Relaxed structures: TiNi5Cu2

One point defect at a time was put into TiNi5Cu2: Ti vacancy; Ni vacancy (next to 8 Ni and 4 Ti); Cu vacancy. The perfect cell has 32 atoms. Its lattice was held, and the atoms relaxed.

A neutral Ti vacancy in TiNi5Cu2 (I4/mmm), 32-atom cell, spin-polarized, relaxed in r2SCAN:
{"group": "C2/m", "cell": {"a": 10.173, "b": 10.173, "c": 7.351, "beta": 110.24}, "sites": [["Cu", "4i", 0.1254, 0, 0.5054], ["Cu", "4i", 0.1267, 0.5, 0.5028], ["Cu", "8j", 0.1255, 0.249, 0.5021], ["Ni", "4g", 0, 0.2445, 0], ["Ni", "4i", 0.2444, 0, 0.9993], ["Ni", "8j", 0.0595, 0.1218, 0.7557], ["Ni", "8j", 0.0628, 0.3744, 0.7497], ["Ni", "8j", 0.1819, 0.1212, 0.2441], ["Ni", "8j", 0.1872, 0.3738, 0.2502], ["Ti", "2b", 0, 0.5, 0], ["Ti", "4e", 0.25, 0.25, 0]]}

A neutral Ti vacancy in TiNi5Cu2 (I4/mmm), 32-atom cell, spin-polarized, relaxed in PBEsol:
{"group": "C2/m", "cell": {"a": 10.127, "b": 10.127, "c": 7.343, "beta": 110.17}, "sites": [["Cu", "4i", 0.1251, 0, 0.5043], ["Cu", "4i", 0.1266, 0.5, 0.5022], ["Cu", "8j", 0.1256, 0.2489, 0.5024], ["Ni", "4g", 0, 0.2464, 0], ["Ni", "4i", 0.2464, 0, 0], ["Ni", "8j", 0.06, 0.122, 0.7559], ["Ni", "8j", 0.0625, 0.3742, 0.7492], ["Ni", "8j", 0.1825, 0.1217, 0.2445], ["Ni", "8j", 0.1874, 0.3738, 0.2502], ["Ti", "2b", 0, 0.5, 0], ["Ti", "4e", 0.25, 0.25, 0]]}

A neutral Ni vacancy (next to 8 Ni and 4 Ti) in TiNi5Cu2 (I4/mmm), 32-atom cell, relaxed in r2SCAN:
{"group": "C2/m", "cell": {"a": 10.173, "b": 10.173, "c": 7.351, "beta": 110.24}, "sites": [["Cu", "4i", 0.1235, 0.5, 0.4976], ["Cu", "4i", 0.1259, 0, 0.4994], ["Cu", "8j", 0.1253, 0.251, 0.5011], ["Ni", "2b", 0, 0.5, 0], ["Ni", "4e", 0.25, 0.25, 0], ["Ni", "8j", 0.0607, 0.1247, 0.746], ["Ni", "8j", 0.063, 0.3752, 0.7516], ["Ni", "8j", 0.187, 0.3749, 0.2487], ["Ni", "8j", 0.1879, 0.1244, 0.2533], ["Ti", "4g", 0, 0.2413, 0], ["Ti", "4i", 0.2412, 0, 0.999]]}

A neutral Ni vacancy (next to 8 Ni and 4 Ti) in TiNi5Cu2 (I4/mmm), 32-atom cell, relaxed in PBEsol:
{"group": "C2/m", "cell": {"a": 10.127, "b": 10.127, "c": 7.343, "beta": 110.17}, "sites": [["Cu", "4i", 0.1235, 0.5, 0.4976], ["Cu", "4i", 0.1258, 0, 0.4994], ["Cu", "8j", 0.1253, 0.251, 0.5012], ["Ni", "2b", 0, 0.5, 0], ["Ni", "4e", 0.25, 0.25, 0], ["Ni", "8j", 0.0608, 0.1246, 0.7465], ["Ni", "8j", 0.063, 0.3752, 0.7519], ["Ni", "8j", 0.1869, 0.3749, 0.2484], ["Ni", "8j", 0.1877, 0.1243, 0.2528], ["Ti", "4g", 0, 0.2414, 0], ["Ti", "4i", 0.2413, 0, 0.9991]]}

A neutral Cu vacancy in TiNi5Cu2 (I4/mmm), 32-atom cell, relaxed in r2SCAN:
31
Lattice="0 -7.1931 0 7.1931 0 0 -1.7983 -1.7983 6.8969" pbc="T T T"
Ti 3.6 -7.197 0.036
Ti -0.004 -3.594 0.036
Ni 1.793 -7.193 1.748
Ni 0 -5.4 1.748
Ni 3.596 -5.371 1.747
Ni 1.822 -3.598 1.747
Ni 5.4 -7.194 1.751
Ni 5.37 -3.596 1.751
Ni -0.001 -1.793 1.751
Ni 3.598 -1.823 1.751
Cu 1.815 -5.378 3.447
Cu 5.378 -5.378 3.44
Cu 1.815 -1.815 3.44
Cu 0 -7.193 3.46
Cu 3.596 -7.193 3.451
Cu 0 -3.597 3.451
Cu 5.378 -1.815 3.45
Ni 3.602 -5.365 5.139
Ni 1.828 -3.591 5.139
Ni 5.367 -3.602 5.142
Ni 3.591 -1.826 5.142
Ni 1.8 -7.199 5.15
Ni 5.393 -7.187 5.152
Ni -0.006 -5.393 5.15
Ni 0.006 -1.8 5.152
Ni -0.001 -7.195 6.893
Ni 3.598 -7.194 6.888
Ti 1.802 -5.391 6.876
Ni -0.001 -3.596 6.888
Ni 3.598 -3.595 6.887
Ti 5.392 -1.801 6.885

A neutral Cu vacancy in TiNi5Cu2 (I4/mmm), 32-atom cell, relaxed in PBEsol:
31
Lattice="0 -7.1609 0 7.1609 0 0 -1.7902 -1.7902 6.8925" pbc="T T T"
Ti 3.583 -7.164 0.035
Ti -0.003 -3.578 0.035
Ni 1.786 -7.161 1.744
Ni 5.375 -7.162 1.747
Ni 0 -5.375 1.744
Ni 3.58 -5.348 1.744
Ni 1.813 -3.581 1.744
Ni 5.347 -3.58 1.747
Ni -0.001 -1.786 1.747
Ni 3.581 -1.814 1.747
Cu 3.58 -7.161 3.45
Cu 1.808 -5.353 3.443
Cu 5.352 -5.352 3.438
Cu 0 -3.581 3.45
Cu 1.808 -1.808 3.438
Cu 5.352 -1.809 3.446
Cu 0 -7.161 3.458
Ni 1.792 -7.166 5.149
Ni -0.005 -5.368 5.149
Ni 3.585 -5.342 5.138
Ni 1.819 -3.576 5.138
Ni 5.343 -3.586 5.141
Ni 3.575 -1.818 5.141
Ni 5.369 -7.155 5.151
Ni 0.006 -1.792 5.151
Ni -0.001 -7.162 6.889
Ni 3.582 -7.162 6.883
Ti 1.794 -5.367 6.874
Ni -0.002 -3.579 6.883
Ni 3.582 -3.579 6.883
Ti 5.368 -1.793 6.882
